Computed properties of Ca4Au4AlCd (Pmmm)

This crystal was built from Ca2Pt2Al (Immm) by making a 1 + 1 superlattice of Al and Cd (010) planes (on the ordered crystal's own axes), then replacing Pt by Au.

We optimised the atoms and lattice with plane-wave r2SCAN in VASP, keeping the symmetry. For comparison we relaxed it with PBEsol (GPAW) and the machine-learned potential PET-OMat-S.

Computing times, on virtual CPUs of a shared Intel Xeon server
Method | k-points | One run
r2SCAN (VASP) | 7×5×4 | not given
r2SCAN (GPAW) | 7×5×4 | 29 min on 8 CPUs
PBEsol (GPAW) | 7×5×4 | 4 min on 6 CPUs
MS-B86bl (VASP) | 7×5×4 | not given
PET-OMat-S | n/a | under 1 s on 1 CPU
One run is the wall time to compute the 10-atom cell from scratch, at fixed geometry with those k-points, plus any analysis of its bands, orbitals and charges, which differs between methods.

The density of states is a broadened average over interpolated bands, and can be 20% or more from the value at the Fermi level itself.

The crystal is orthorhombic, Pmmm (No. 47), with a = 4.318 Å, b = 6.261 Å, c = 8.848 Å. Its sites are Cd 1b (1/2, 0, 0); Al 1g (0, 1/2, 1/2); Ca 2q (0, 0, 0.301), 2t (1/2, 1/2, 0.205); Au 2m (0, 0.280, 0), 2p (1/2, 0.237, 1/2).

Property | r2SCAN | PBEsol | PET-OMat-S
Formation energy (eV/atom) | −0.715 | −0.669 | −0.687
Volume per atom (Å³) | 23.92 | 23.34 | 24.41
Bulk modulus (GPa) | n/a | n/a | 56
Density of states at E_F (states/eV per atom) | 0.50 | 0.53 | n/a

It has no band gap in r2SCAN.

At 0 K, PET-OMat-S finds no imaginary vibration in a supercell of 40 atoms.